Relaxed structures: Li5Bi

Films of Li5Bi with (10-10) faces were cut to different thicknesses. Each has the bulk's composition, and bare surfaces. The in-plane lattice was held at the bulk's, and all atoms relaxed.

The (10-10) surface of Li5Bi (R32), 4.5 Å film, relaxed in PBE (GPAW):
18
Lattice="14.9519 0 0 0 5.2458 0 0 0 16.1336" pbc="T T F"
Li 10.131 3.127 5.734
Li 13.424 3.075 5.698
Li 11.766 0.468 5.827
Li 0.228 0.442 6.748
Li 3.863 0.429 6.859
Li 6.977 0.403 7.521
Bi 5.317 3.049 7.813
Li 11.692 3.024 7.904
Bi 9.968 0.388 8.067
Li 2.492 3.054 8.067
Li 8.244 3.024 8.23
Bi 14.619 3.049 8.321
Li 12.959 0.403 8.612
Li 1.121 0.429 9.275
Li 4.756 0.442 9.385
Li 8.169 0.468 10.306
Li 6.512 3.075 10.436
Li 9.805 3.127 10.4

The (10-10) surface of Li5Bi (R32), 6.1 Å film, relaxed in PBE (GPAW):
24
Lattice="14.9519 0 0 0 5.2458 0 0 0 17.648" pbc="T T F"
Li 3.772 0.338 5.841
Li 12.089 0.343 6.315
Li 7.064 0.389 6.359
Bi 5.219 2.922 6.495
Li 14.006 2.965 6.766
Li 10.519 2.965 6.951
Li 2.529 2.962 7.523
Li 0.178 0.34 7.768
Li 7.64 2.993 8.029
Bi 9.536 0.345 8.084
Li 4.957 0.14 8.266
Li 12.463 1.658 8.825
Li 12.457 4.281 8.823
Li 5.011 2.763 9.382
Li 2.328 0.37 9.619
Bi 0.432 2.967 9.564
Li 9.79 2.963 9.88
Li 7.439 0.339 10.125
Li 14.401 0.342 10.697
Li 10.914 0.342 10.882
Bi 4.749 0.299 11.153
Li 2.904 3.012 11.289
Li 12.831 2.966 11.333
Li 6.196 2.961 11.807

The (10-10) surface of Li5Bi (R32), 7.6 Å film, relaxed in PBE (GPAW):
30
Lattice="14.9519 0 0 0 5.2458 0 0 0 19.1625" pbc="T T F"
Li 3.42 0.276 6.126
Li 12.225 0.259 6.135
Li 6.657 0.268 6.49
Bi 5.052 2.89 6.711
Li 10.732 2.882 6.735
Li 14.09 2.876 6.754
Li 7.713 2.891 7.593
Bi 9.599 0.261 7.724
Li 2.443 2.891 7.773
Li 0.578 0.261 8.144
Li 4.469 0.255 8.565
Li 12.497 1.541 8.732
Li 12.502 4.224 8.723
Li 9.747 2.881 9.54
Li 7.476 0.265 9.581
Bi 0 2.883 9.581
Li 5.205 2.881 9.622
Li 2.455 1.541 10.43
Li 2.45 4.224 10.439
Li 10.483 0.255 10.598
Li 14.374 0.261 11.018
Bi 5.353 0.261 11.438
Li 12.509 2.891 11.39
Li 7.239 2.891 11.569
Li 0.862 2.876 12.408
Li 4.22 2.882 12.427
Bi 9.9 2.89 12.451
Li 8.295 0.268 12.672
Li 2.726 0.259 13.027
Li 11.532 0.276 13.036

The (10-10) surface of Li5Bi (R32), 9.1 Å film, relaxed in PBE (GPAW):
36
Lattice="14.9519 0 0 0 5.2458 0 0 0 20.6769" pbc="T T F"
Li 3.025 0.732 6.077
Li 12.282 0.216 6.199
Li 6.648 0.161 6.326
Li 14.128 2.843 6.729
Bi 5.098 2.745 6.77
Li 10.731 2.828 6.87
Li 7.748 2.804 7.724
Li 2.418 3.294 7.714
Li 0.268 0.249 7.919
Bi 9.675 0.198 7.891
Li 4.56 0.05 8.257
Li 12.445 1.486 8.796
Li 12.459 4.17 8.773
Li 7.261 0.219 9.328
Bi 0.114 2.848 9.542
Li 2.397 1.029 9.679
Li 5.418 2.778 9.701
Li 9.609 2.826 9.822
Li 10.327 0.203 10.855
Li 14.518 0.155 10.976
Li 2.587 3.651 10.997
Bi 4.87 0.225 11.135
Li 12.675 2.841 11.349
Li 7.477 1.547 11.904
Li 7.491 4.109 11.881
Li 0.424 2.673 12.42
Bi 10.261 2.82 12.786
Li 4.716 2.872 12.757
Li 12.187 0.181 12.953
Li 2.566 0.671 12.963
Li 9.205 0.205 13.807
Bi 14.837 0.123 13.907
Li 5.808 0.22 13.948
Li 13.288 2.784 14.351
Li 7.654 2.839 14.478
Li 1.959 3.355 14.6
